Relaxed structures: SrAg6Zn6

In SrAg6Zn6, one Zn atom in 12 (site 1 of 2) was replaced by Al or Au. All runs used one cell of 26 atoms, in which the atoms and the lattice relaxed.

SrAg6Zn6 (C2/m), relaxed in HSE06:
{"group": "C2/m", "cell": {"a": 10.791, "b": 9.396, "c": 5.224, "beta": 118.72}, "sites": [["Ag", "4g", 0, 0.3512, 0], ["Ag", "4h", 0, 0.2118, 0.5], ["Ag", "4i", 0.1508, 0.5, 0.6526], ["Sr", "2a", 0, 0, 0], ["Zn", "4e", 0.25, 0.25, 0], ["Zn", "4f", 0.25, 0.25, 0.5], ["Zn", "4i", 0.2327, 0, 0.7314]]}

SrAg6Zn6 (C2/m), relaxed in HISS:
{"group": "C2/m", "cell": {"a": 10.787, "b": 9.365, "c": 5.208, "beta": 118.65}, "sites": [["Ag", "4g", 0, 0.3514, 0], ["Ag", "4h", 0, 0.2115, 0.5], ["Ag", "4i", 0.1506, 0.5, 0.6522], ["Sr", "2a", 0, 0, 0], ["Zn", "4e", 0.25, 0.25, 0], ["Zn", "4f", 0.25, 0.25, 0.5], ["Zn", "4i", 0.2333, 0, 0.7321]]}

Al substituting for Zn (site 1 of 2) in SrAg6Zn6 (C2/m), 1 in 12, relaxed in r2SCAN:
26
Lattice="2.5895 4.64 4.6847 2.5895 -4.64 4.6847 7.7398 -4.64 -4.6686" pbc="T T T"
Zn 3.873 -2.32 -2.32
Ag 7.762 -4.64 -1.423
Ag 5.155 -3.259 0.01
Ag 7.74 -1.972 0.015
Ag 2.589 -1.901 0.025
Ag 7.748 -4.64 1.418
Al 2.581 0 2.207
Zn 7.743 0 2.211
Zn 9.039 -6.958 2.348
Zn 11.611 -6.931 2.35
Zn 9.039 -2.322 2.348
Zn 11.611 -2.349 2.35
Zn 3.889 -2.347 2.359
Zn 6.462 -2.32 2.365
Zn 5.184 -4.64 2.513
Zn 10.329 -4.64 2.499
Ag 5.136 0 3.266
Sr 7.79 -4.64 4.683
Sr 12.884 -4.64 4.68
Ag 5.178 -2.739 4.71
Ag 10.33 -2.668 4.7
Ag 2.6 -1.384 4.674
Ag 7.744 -1.381 4.694
Ag 2.6 1.384 4.674
Ag 5.192 0 6.087
Zn 6.479 -2.293 7.043

Al substituting for Zn (site 1 of 2) in SrAg6Zn6 (C2/m), 1 in 12, relaxed in PBEsol:
26
Lattice="2.5672 4.6048 4.6301 2.5673 -4.6049 4.6301 7.674 -4.6049 -4.6146" pbc="T T T"
Zn 3.839 -2.304 -2.294
Ag 7.697 -4.605 -1.401
Ag 5.113 -3.235 0.009
Ag 2.566 -1.89 0.025
Ag 7.675 -1.947 0.016
Ag 7.683 -4.605 1.392
Al 2.558 0 2.167
Zn 7.678 0 2.169
Zn 8.962 -6.907 2.323
Zn 11.514 -6.874 2.326
Zn 3.855 -2.333 2.331
Zn 6.406 -2.301 2.336
Zn 8.962 -2.303 2.323
Zn 11.514 -2.336 2.326
Zn 5.142 -4.605 2.496
Zn 10.238 -4.605 2.485
Ag 5.09 0 3.229
Sr 7.72 -4.605 4.625
Sr 12.777 -4.605 4.623
Ag 10.242 -2.658 4.646
Ag 2.575 -1.373 4.621
Ag 7.681 -1.37 4.639
Ag 2.575 1.373 4.621
Ag 5.134 -2.714 4.655
Ag 5.147 0 6.009
Zn 6.422 -2.272 6.961

Al substituting for Zn (site 1 of 2) in SrAg6Zn6 (C2/m), 1 in 12, relaxed in HSE06:
26
Lattice="2.625 4.6986 4.7315 2.625 -4.6986 4.7315 7.8421 -4.6986 -4.7131" pbc="T T T"
Zn 3.923 -2.35 -2.342
Ag 7.877 -4.699 -1.436
Ag 5.225 -3.299 0.011
Ag 7.844 -2.001 0.016
Ag 2.623 -1.933 0.026
Ag 7.854 -4.699 1.431
Al 2.615 0 2.222
Zn 7.846 0 2.237
Zn 9.161 -7.045 2.371
Zn 11.768 -7.023 2.374
Zn 3.939 -2.371 2.384
Zn 9.161 -2.352 2.371
Zn 11.768 -2.375 2.374
Zn 6.549 -2.349 2.39
Zn 5.254 -4.699 2.54
Zn 10.468 -4.699 2.534
Ag 5.191 0 3.302
Sr 7.889 -4.699 4.735
Sr 13.063 -4.699 4.732
Ag 10.469 -2.698 4.747
Ag 2.634 -1.4 4.718
Ag 7.85 -1.399 4.743
Ag 2.634 1.4 4.718
Ag 5.248 -2.766 4.757
Ag 5.264 0 6.15
Zn 6.565 -2.328 7.115

Al substituting for Zn (site 1 of 2) in SrAg6Zn6 (C2/m), 1 in 12, relaxed in HISS:
26
Lattice="2.6158 4.6803 4.7377 2.6158 -4.6803 4.7377 7.8143 -4.6803 -4.7191" pbc="T T T"
Zn 3.91 -2.34 -2.346
Ag 7.844 -4.68 -1.433
Ag 5.208 -3.288 0.01
Ag 7.816 -1.99 0.015
Ag 2.614 -1.929 0.024
Ag 7.827 -4.68 1.431
Al 2.606 0 2.23
Zn 7.818 0 2.242
Zn 9.128 -7.017 2.375
Zn 11.726 -6.997 2.377
Zn 3.926 -2.361 2.386
Zn 11.726 -2.364 2.377
Zn 6.526 -2.341 2.392
Zn 9.128 -2.343 2.375
Zn 5.235 -4.68 2.538
Zn 10.433 -4.68 2.533
Ag 5.178 0 3.31
Sr 7.86 -4.68 4.742
Sr 13.019 -4.68 4.739
Ag 2.623 -1.393 4.727
Ag 7.824 -1.392 4.748
Ag 2.623 1.393 4.727
Ag 5.23 -2.751 4.762
Ag 10.432 -2.69 4.753
Ag 5.245 0 6.158
Zn 6.542 -2.32 7.124

Au substituting for Zn (site 1 of 2) in SrAg6Zn6 (C2/m), 1 in 12, relaxed in r2SCAN:
26
Lattice="2.5989 4.6424 4.7031 2.5989 -4.6424 4.7031 7.7539 -4.6424 -4.6789" pbc="T T T"
Zn 9.049 -6.967 -2.31
Zn 9.049 -2.318 -2.31
Ag 7.642 -4.642 -1.358
Ag 5.203 -3.257 -0.013
Ag 2.585 -2.055 -0.02
Ag 7.766 -1.92 0.014
Sr 0.066 0 0.038
Sr 5.11 0 0.031
Ag 10.324 -6.025 0.067
Ag 10.324 -3.26 0.067
Ag 7.796 -4.642 1.458
Au 2.591 0 2.127
Zn 7.764 0 2.139
Zn 6.48 -6.947 2.341
Zn 6.48 -2.338 2.341
Zn 9.059 -6.952 2.368
Zn 3.893 -2.33 2.352
Zn 9.059 -2.333 2.368
Zn 5.183 -4.642 2.462
Zn 10.367 -4.642 2.589
Ag 5.293 0 3.317
Ag 10.364 -2.722 4.717
Ag 5.184 -2.587 4.683
Ag 7.802 -1.385 4.69
Ag 5.178 0 6.166
Zn 6.492 -2.312 7.055

Au substituting for Zn (site 1 of 2) in SrAg6Zn6 (C2/m), 1 in 12, relaxed in PBEsol:
26
Lattice="2.5779 4.603 4.6483 2.5781 -4.6031 4.6483 7.6882 -4.6032 -4.6226" pbc="T T T"
Zn 8.971 -2.298 -2.286
Ag 7.583 -4.603 -1.339
Ag 5.157 -3.231 -0.009
Ag 2.565 -2.021 -0.02
Ag 7.699 -1.905 0.014
Sr 0.059 0 0.038
Sr 5.074 0 0.033
Ag 10.241 -5.974 0.062
Ag 10.241 -3.233 0.062
Ag 7.728 -4.603 1.435
Au 2.57 0 2.101
Zn 7.7 0 2.109
Zn 6.427 -6.888 2.317
Zn 8.983 -6.892 2.341
Zn 3.862 -2.31 2.323
Zn 6.427 -2.318 2.317
Zn 8.983 -2.314 2.341
Zn 11.549 -2.305 2.362
Zn 5.139 -4.603 2.46
Zn 10.283 -4.603 2.569
Ag 5.244 0 3.286
Ag 5.143 -2.582 4.629
Ag 7.735 -1.372 4.639
Ag 10.277 -2.698 4.663
Ag 5.137 0 6.084
Zn 6.44 -2.293 6.972

Au substituting for Zn (site 1 of 2) in SrAg6Zn6 (C2/m), 1 in 12, relaxed in HSE06:
26
Lattice="2.6351 4.7006 4.7503 2.6351 -4.7006 4.7503 7.8529 -4.7006 -4.7209" pbc="T T T"
Zn 9.167 -7.037 -2.333
Zn 9.167 -2.364 -2.333
Ag 7.751 -4.701 -1.366
Ag 5.269 -3.299 -0.012
Ag 2.621 -2.077 -0.016
Ag 7.867 -1.953 0.017
Sr 0.068 0 0.042
Sr 5.176 0 0.037
Ag 10.462 -6.097 0.067
Ag 10.462 -3.304 0.067
Ag 7.896 -4.701 1.477
Au 2.624 0 2.148
Zn 7.865 0 2.167
Zn 6.565 -7.034 2.369
Zn 9.178 -7.036 2.395
Zn 6.565 -2.367 2.369
Zn 9.178 -2.366 2.395
Zn 3.945 -2.34 2.376
Zn 3.945 2.34 2.375
Zn 5.246 -4.701 2.489
Zn 10.512 -4.701 2.622
Ag 5.349 0 3.357
Ag 5.256 -2.624 4.734
Ag 7.904 -1.402 4.738
Ag 10.502 -2.748 4.768
Ag 5.251 0 6.23

Au substituting for Zn (site 1 of 2) in SrAg6Zn6 (C2/m), 1 in 12, relaxed in HISS:
26
Lattice="2.6275 4.6856 4.7518 2.6275 -4.6856 4.7518 7.8291 -4.6856 -4.7219" pbc="T T T"
Zn 9.139 -7.018 -2.333
Zn 9.139 -2.353 -2.333
Ag 7.733 -4.686 -1.365
Ag 5.253 -3.29 -0.011
Ag 2.613 -2.065 -0.015
Ag 7.844 -1.947 0.019
Sr 0.065 0 0.042
Sr 5.164 0 0.037
Ag 10.432 -6.077 0.065
Ag 10.432 -3.295 0.065
Ag 7.87 -4.686 1.477
Au 2.616 0 2.152
Zn 7.842 0 2.179
Zn 6.545 -7.013 2.371
Zn 9.15 -7.013 2.397
Zn 6.545 -2.358 2.371
Zn 9.15 -2.358 2.397
Zn 3.934 -2.336 2.376
Zn 3.934 2.336 2.376
Zn 5.231 -4.686 2.486
Zn 10.48 -4.686 2.613
Ag 5.328 0 3.36
Ag 5.24 -2.621 4.736
Ag 7.88 -1.396 4.741
Ag 10.471 -2.739 4.771
Ag 5.238 0 6.228
